Relaxed structures: Al3Ni2

In Al3Ni2, every Ni atom was replaced by Ti or Pt. Each began in the structure of Al3Ni2, and the atoms and the lattice relaxed within its symmetry.

Al3Ti2 (R-3m), relaxed in PBE (VASP):
{"group": "R-3m", "cell": {"a": 2.944, "c": 33.842}, "sites": [["Al", "3a", 0, 0, 0], ["Al", "6c", 0, 0, 0.3996], ["Ti", "6c", 0, 0, 0.1997]]}

Al3Ti2 (R-3m), relaxed in r2SCAN (VASP):
{"group": "R-3m", "cell": {"a": 2.926, "c": 33.689}, "sites": [["Al", "3a", 0, 0, 0], ["Al", "6c", 0, 0, 0.3992], ["Ti", "6c", 0, 0, 0.1999]]}

Al3Pt2 (R-3m), relaxed in PBE (VASP):
{"group": "R-3m", "cell": {"a": 2.937, "c": 31.786}, "sites": [["Al", "3a", 0, 0, 0], ["Al", "6c", 0, 0, 0.403], ["Pt", "6c", 0, 0, 0.2045]]}

Al3Pt2 (R-3m), held on the lattice of Al3Ni2, relaxed in PBE (VASP):
{"group": "R-3m", "cell": {"a": 2.774, "c": 30.95}, "sites": [["Al", "3a", 0, 0, 0], ["Al", "6c", 0, 0, 0.4005], ["Pt", "6c", 0, 0, 0.2046]]}
